Relaxed structures: WReSe2Te2

In WReSe2Te2, every Re atom was replaced by Ti, Nb, Mo or Ta. Each began in the structure of WReSe2Te2, and the atoms and the lattice relaxed within its symmetry.

WReSe2Te2 (P-6m2), unstable to distortion according to a learned potential, relaxed in r2SCAN+D3(BJ) (VASP):
{"group": "P-6m2", "cell": {"a": 3.37, "c": 13.699}, "sites": [["Re", "1d", "1/3", "2/3", 0.5], ["Se", "2h", "1/3", "2/3", 0.1199], ["Te", "2g", 0, 0, 0.3641], ["W", "1a", 0, 0, 0]]}

WReSe2Te2 (P-6m2), unstable to distortion according to a learned potential, relaxed in PBE+D3(BJ) (VASP):
{"group": "P-6m2", "cell": {"a": 3.317, "c": 13.452}, "sites": [["Re", "1d", "1/3", "2/3", 0.5], ["Se", "2h", "1/3", "2/3", 0.1246], ["Te", "2g", 0, 0, 0.3572], ["W", "1a", 0, 0, 0]]}

WTiSe2Te2 (P-6m2), relaxed in r2SCAN+D3(BJ) (VASP):
{"group": "P-6m2", "cell": {"a": 3.465, "c": 13.612}, "sites": [["Se", "2h", "1/3", "2/3", 0.1183], ["Te", "2g", 0, 0, 0.3633], ["Ti", "1d", "1/3", "2/3", 0.5], ["W", "1a", 0, 0, 0]]}

WTiSe2Te2 (P-6m2), relaxed in PBE+D3(BJ) (VASP):
{"group": "P-6m2", "cell": {"a": 3.405, "c": 13.376}, "sites": [["Se", "2h", "1/3", "2/3", 0.1228], ["Te", "2g", 0, 0, 0.3576], ["Ti", "1d", "1/3", "2/3", 0.5], ["W", "1a", 0, 0, 0]]}

WMoSe2Te2 (P-6m2), relaxed in r2SCAN+D3(BJ) (VASP):
{"group": "P-6m2", "cell": {"a": 3.408, "c": 13.625}, "sites": [["Mo", "1d", "1/3", "2/3", 0.5], ["Se", "2h", "1/3", "2/3", 0.1195], ["Te", "2g", 0, 0, 0.3646], ["W", "1a", 0, 0, 0]]}

WTaSe2Te2 (P-6m2), relaxed in r2SCAN+D3(BJ) (VASP):
{"group": "P-6m2", "cell": {"a": 3.474, "c": 13.589}, "sites": [["Se", "2h", "1/3", "2/3", 0.1183], ["Ta", "1d", "1/3", "2/3", 0.5], ["Te", "2g", 0, 0, 0.3606], ["W", "1a", 0, 0, 0]]}
